YScTi2O6 (P-3m1)

YScTi2O6 was built from YLuAl2O6 (P-3m1; itself made from LuAlO3 by substitution) by replacing Lu by Sc, then replacing Al by Ti.

The geometry is from PBE (Quantum ESPRESSO, 50 Ry cutoff) under symmetry constraints. Values from the machine-learned potential MACE-MPA-0 and PBEsol (VASP) follow a separate relaxation.

Computing times, on virtual CPUs of a shared server
Method | k-points | One run
PBE (Quantum ESPRESSO) | 11×11×3 | 2.6 min on 8 CPUs
PBEsol (VASP) | 11×11×3 | not given
MACE-MPA-0 | n/a | under 1 s on 1 CPU
One run is the wall time to compute the 10-atom cell from scratch, at fixed geometry with those k-points, plus any analysis of its bands, orbitals and charges, which differs between methods.

A machine-learned potential finds that this structure, once disturbed, distorts and gains at least 14 meV per atom. The density of states is a broadened average over interpolated bands, and can be 20% or more from the value at the Fermi level itself. PBE often misses the gap of magnetic compounds like this one. The spins were started parallel, and another order may lie lower.

Trigonal, P-3m1 (No. 164), with a = 3.418 Å, c = 12.150 Å
O 2d (1/3, 2/3, 0.4101), 2d (1/3, 2/3, 0.0777), 2c (0, 0, 0.2429)
Ti 2d (1/3, 2/3, 0.2432)
Y 1b (0, 0, 1/2)
Sc 1a (0, 0, 0)

Property | PBE | MACE-MPA-0 | PBEsol
Formation energy (eV/atom) | −3.165 | −3.303 | n/a
Spin moment per atom (μB) | 0.11 | n/a | 0.11
Volume per atom (Å³) | 12.29 | 12.30 | 11.93
Bulk modulus (GPa) | n/a | 176 | n/a
Density of states at E_F (states/eV per atom) | 0.48 | n/a | 0.47

It has no band gap in PBE, and the states at the Fermi level are mainly Ti d.

At 0 K, MACE-MPA-0 finds it unstable, with imaginary vibration in a supercell of 40 atoms (down to 97i cm⁻¹).